Relaxed structures: PdNi5Al6

In PdNi5Al6, every Ni atom was replaced by Co, Pt or Au. Each began in the structure of PdNi5Al6, and the atoms and the lattice relaxed within its symmetry.

PdAu5Al6 (C2/m), held on the lattice of PdNi5Al6, relaxed in PBEsol (VASP):
{"group": "C2/m", "cell": {"a": 8.214, "b": 5.781, "c": 6.471, "beta": 108.27}, "sites": [["Al", "4e", 0.25, 0.25, 0], ["Al", "8j", 0.077, 0.2529, 0.33], ["Au", "2b", 0, 0.5, 0], ["Au", "4i", 0.1664, 0, 0.6689], ["Au", "4i", 0.1783, 0.5, 0.6669], ["Pd", "2a", 0, 0, 0]]}
